Relaxed structures: V4Mo5

One point defect at a time was put into V4Mo5: V vacancy (site 1 of 2); Mo vacancy (site 2 of 3). The perfect cell has 36 atoms. Its lattice was held, and the atoms relaxed.

V4Mo5 (C2/m), relaxed in r2SCAN+rVV10:
{"group": "C2/m", "cell": {"a": 9.31, "b": 4.292, "c": 7.953, "beta": 125.45}, "sites": [["Mo", "2a", 0, 0, 0], ["Mo", "4i", 0.1656, 0.5, 0.555], ["Mo", "4i", 0.1677, 0.5, 0.8892], ["V", "4i", 0.004, 0, 0.3356], ["V", "4i", 0.1653, 0.5, 0.2237]]}

A neutral V vacancy (site 1 of 2) in V4Mo5 (C2/m), 36-atom cell, relaxed in r2SCAN (doubtful: the result may have an error that comes from the set-up or the analysis):
35
Lattice="0 8.6125 0 -4.6459 4.3062 -6.4802 -4.6801 -4.3062 6.5064" pbc="T T T"
V -5.157 6.469 -5.028
V -5.157 10.756 -5.028
V -3.132 8.612 -4.304
Mo -5.655 4.306 -3.595
Mo -5.686 8.612 -3.566
Mo -3.607 2.201 -2.913
Mo -3.607 6.411 -2.913
V -6.186 2.167 -2.161
V -6.186 6.446 -2.161
V -4.175 4.306 -1.418
V -4.163 8.612 -1.428
Mo -2.077 2.156 -0.727
Mo -6.741 4.306 -0.702
Mo -2.077 6.457 -0.727
Mo -6.746 8.612 -0.701
Mo -4.664 2.141 0.006
Mo -9.314 4.306 0.039
Mo -4.664 6.472 0.006
Mo -9.301 0 0.059
Mo -2.561 0 0.735
Mo -2.572 4.306 0.722
Mo -7.259 2.124 0.76
Mo -7.259 6.488 0.76
V -5.174 4.306 1.449
V -5.174 0 1.474
V -3.132 2.139 2.189
V -3.132 6.473 2.189
Mo -5.714 2.161 2.897
Mo -5.714 6.452 2.897
Mo -3.645 0 3.618
Mo -3.64 4.306 3.618
V -6.213 0 4.305
V -6.224 4.306 4.317
V -4.184 -2.158 5.069
V -4.184 2.158 5.069

A neutral V vacancy (site 1 of 2) in V4Mo5 (C2/m), 36-atom cell, relaxed in PBEsol (doubtful: the result may have an error that comes from the set-up or the analysis):
35
Lattice="0 8.5725 0 -4.6053 4.2863 -6.4451 -4.629 -4.2863 6.4639" pbc="T T T"
Mo -4.583 4.286 -6.415
V -5.111 6.437 -5.002
V -5.111 10.709 -5.002
V -3.099 8.573 -4.28
Mo -5.6 4.286 -3.578
Mo -5.629 8.573 -3.552
Mo -3.576 2.189 -2.897
Mo -3.576 6.383 -2.897
V -6.13 2.155 -2.153
V -6.13 6.417 -2.153
V -4.131 4.286 -1.415
V -4.121 8.573 -1.426
Mo -2.054 2.146 -0.725
Mo -6.673 4.286 -0.703
Mo -2.054 6.427 -0.725
Mo -6.676 8.573 -0.705
Mo -4.62 2.132 0.003
Mo -9.223 4.286 0.029
Mo -4.62 6.441 0.003
Mo -2.543 0 0.729
Mo -2.551 4.286 0.716
Mo -7.191 2.113 0.752
Mo -7.191 6.46 0.752
V -5.127 4.286 1.439
V -5.122 0 1.461
V -3.096 2.132 2.174
V -3.096 6.441 2.174
Mo -5.652 2.15 2.877
Mo -5.652 6.422 2.877
Mo -3.605 0 3.593
Mo -3.603 4.286 3.593
V -6.152 0 4.275
V -6.16 4.286 4.289
V -4.135 -2.148 5.034
V -4.135 2.148 5.034

A neutral V vacancy (site 1 of 2) in V4Mo5 (C2/m), 36-atom cell, relaxed in r2SCAN+rVV10 (doubtful: the result may have an error that comes from the set-up or the analysis):
35
Lattice="0 8.5835 0 -4.6344 4.2917 -6.4634 -4.6752 -4.2917 6.4944" pbc="T T T"
V -5.146 6.446 -5.014
V -5.146 10.721 -5.014
V -3.123 8.583 -4.293
Mo -5.642 4.292 -3.583
Mo -5.674 8.583 -3.556
Mo -3.599 2.196 -2.906
Mo -3.599 6.387 -2.906
V -6.175 2.16 -2.153
V -6.175 6.424 -2.153
V -4.166 4.292 -1.412
V -4.154 8.583 -1.423
Mo -2.071 2.148 -0.725
Mo -6.729 4.292 -0.697
Mo -2.071 6.436 -0.725
Mo -6.732 8.583 -0.698
Mo -4.656 2.134 0.007
Mo -9.297 4.292 0.044
Mo -4.656 6.45 0.007
Mo -9.284 0 0.065
Mo -2.559 0 0.734
Mo -2.568 4.292 0.722
Mo -7.247 2.116 0.764
Mo -7.247 6.468 0.764
V -5.167 0 1.473
V -5.166 4.292 1.45
V -3.126 2.132 2.186
V -3.126 6.451 2.186
Mo -5.704 2.153 2.894
Mo -5.704 6.43 2.894
Mo -3.64 0 3.612
Mo -3.635 4.292 3.612
V -6.207 0 4.296
V -6.217 4.292 4.311
V -4.18 -2.15 5.06
V -4.18 2.15 5.06

A neutral Mo vacancy (site 2 of 3) in V4Mo5 (C2/m), 36-atom cell, relaxed in r2SCAN:
35
Lattice="0 8.6125 0 -4.6459 4.3062 -6.4802 -4.6801 -4.3062 6.5064" pbc="T T T"
V -5.151 6.438 -5.007
V -5.151 10.787 -5.007
V -3.181 4.306 -4.28
V -3.129 8.612 -4.321
Mo -5.702 8.612 -3.588
Mo -3.617 2.146 -2.882
Mo -3.617 6.466 -2.882
V -6.173 2.197 -2.195
V -6.173 6.415 -2.195
V -4.185 4.306 -1.485
V -4.179 8.612 -1.442
Mo -2.084 2.148 -0.698
Mo -6.735 4.306 -0.714
Mo -2.084 6.465 -0.698
Mo -6.746 8.612 -0.686
Mo -0.011 0 0.012
Mo -4.66 2.151 0.002
Mo -4.66 6.462 0.002
Mo -7.252 2.142 0.736
Mo -2.576 4.306 0.731
Mo -7.252 6.47 0.736
Mo -2.539 0 0.792
V -5.146 0 1.474
V -5.16 4.306 1.456
V -3.146 2.158 2.187
V -3.146 6.454 2.187
Mo -5.712 2.137 2.907
Mo -5.712 6.475 2.907
Mo -3.569 0 3.589
Mo -3.628 4.306 3.629
V -6.222 0 4.331
V -6.203 4.306 4.342
V -4.175 -2.137 5.054
V -4.175 2.137 5.054
Mo -4.679 0 6.491

A neutral Mo vacancy (site 2 of 3) in V4Mo5 (C2/m), 36-atom cell, relaxed in PBEsol:
35
Lattice="0 8.5725 0 -4.6053 4.2863 -6.4451 -4.629 -4.2863 6.4639" pbc="T T T"
V -5.107 6.41 -4.983
V -5.107 10.735 -4.983
V -3.151 4.286 -4.254
V -3.1 8.573 -4.293
Mo -5.646 8.573 -3.571
Mo -3.587 2.138 -2.867
Mo -3.587 6.435 -2.867
V -6.119 2.183 -2.186
V -6.119 6.39 -2.186
V -4.141 4.286 -1.475
V -4.132 8.573 -1.435
Mo -2.059 2.137 -0.699
Mo -6.668 4.286 -0.714
Mo -2.059 6.435 -0.699
Mo -6.676 8.573 -0.693
Mo -0.009 0 0.01
Mo -4.615 2.141 0
Mo -4.615 6.431 0
Mo -7.185 2.134 0.728
Mo -2.556 4.286 0.723
Mo -7.185 6.439 0.728
Mo -2.518 0 0.785
V -5.112 4.286 1.442
V -5.099 0 1.461
V -3.108 2.147 2.172
V -3.108 6.426 2.172
Mo -5.651 2.128 2.885
Mo -5.651 6.445 2.885
Mo -3.531 0 3.564
Mo -3.592 4.286 3.601
V -6.157 0 4.299
V -6.141 4.286 4.312
V -4.126 -2.129 5.021
V -4.126 2.129 5.021
Mo -4.628 0 6.451

A neutral Mo vacancy (site 2 of 3) in V4Mo5 (C2/m), 36-atom cell, relaxed in r2SCAN+rVV10:
35
Lattice="0 8.5835 0 -4.6344 4.2917 -6.4634 -4.6752 -4.2917 6.4944" pbc="T T T"
V -5.141 6.414 -4.991
V -5.141 10.753 -4.991
V -3.173 4.292 -4.271
V -3.122 8.584 -4.31
Mo -5.69 8.583 -3.576
Mo -3.609 2.14 -2.874
Mo -3.609 6.444 -2.874
V -6.16 2.194 -2.189
V -6.16 6.389 -2.189
V -4.178 4.292 -1.483
V -4.171 8.583 -1.438
Mo -2.081 2.14 -0.696
Mo -6.723 4.292 -0.709
Mo -2.081 6.443 -0.696
Mo -6.734 8.584 -0.681
Mo -0.011 0 0.012
Mo -4.651 2.143 0.005
Mo -4.651 6.441 0.005
Mo -7.239 2.136 0.738
Mo -2.573 4.292 0.733
Mo -7.239 6.448 0.738
Mo -2.534 0 0.795
V -5.138 0 1.472
V -5.151 4.292 1.456
V -3.14 2.151 2.184
V -3.14 6.433 2.184
Mo -5.703 2.13 2.904
Mo -5.703 6.453 2.904
Mo -3.564 0 3.585
Mo -3.622 4.292 3.623
V -6.212 0 4.326
V -6.195 4.292 4.336
V -4.171 -2.129 5.046
V -4.171 2.129 5.046
Mo -4.675 0 6.479
